TaNbMo2S8 (Pm)

This crystal was modelled from NbMoS4 (Cm; itself made from MoS2 by substitution) by making a 1 + 1 superlattice of Nb and Ta (100) planes ({0001} on the underlying hexagonal axes).

Method
r2SCAN+D3(BJ): meta-GGA DFT (our DFT code), gave the structure
rVV10: plane-wave DFT (our DFT code), relaxed for itself
optB88-vdW: plane-wave DFT (VASP), at the r2SCAN+D3(BJ) geometry

Computing times, on virtual CPUs of a shared Intel Xeon (Granite Rapids) server
Method | k-points | One run
r2SCAN+D3(BJ) (our DFT code) | 9×6×3 | 2 min on 2 CPUs
r2SCAN+D3(BJ) (VASP) | 9×6×3 | not given
rVV10 (our DFT code) | 9×6×3 | 2.6 min on 1 CPU
optB88-vdW (VASP) | 9×6×3 | not given
r2SCAN (VASP) | 9×6×3 | not given
One run is the wall time to compute the 12-atom cell from scratch, at fixed geometry with those k-points, plus any analysis of its bands, orbitals and charges, which differs between methods.

The formation energy's elemental references include the S8 molecule. The density of states is a broadened average over interpolated bands, and can be 20% or more from the value at the Fermi level itself.

Structure
data_TaNbMo2S8
_symmetry_space_group_name_H-M 'Pm'
_symmetry_Int_Tables_number 6
_cell_length_a 5.658
_cell_length_b 3.259
_cell_length_c 12.201
_cell_angle_alpha 90
_cell_angle_beta 99.05
_cell_angle_gamma 90
loop_
_atom_site_label
_atom_site_fract_x
_atom_site_fract_y
_atom_site_fract_z
S1 0.7149 0.5 0.629
S2 0.7132 0 0.1285
S3 0.6258 0 0.8709
S4 0.6272 0.5 0.3707
S5 0.2044 0 0.6261
S6 0.2058 0.5 0.1262
S7 0.1201 0.5 0.8731
S8 0.1189 0 0.3734
Ta1 0.5033 0.5 0.9995
Nb1 0.5044 0 0.4996
Mo1 0.9976 0 0.9995
Mo2 0.9964 0.5 0.4996

Properties
Property | r2SCAN+D3(BJ) | rVV10 | optB88-vdW
Formation energy (eV/atom) | −1.167 | −1.060 | n/a
Volume per atom (Å³) | 18.51 | 19.15 | n/a
Bulk modulus (GPa) | n/a | 55 | n/a
Density of states within 0.4 eV of E_F (states/eV per atom) | 0.46 | 0.54 | 0.52

It has no band gap in r2SCAN+D3(BJ), and the states at the Fermi level are mainly Mo d and S p. The tight-binding model GFN1-xTB disagrees on the volume per atom, giving 16.54 Å³.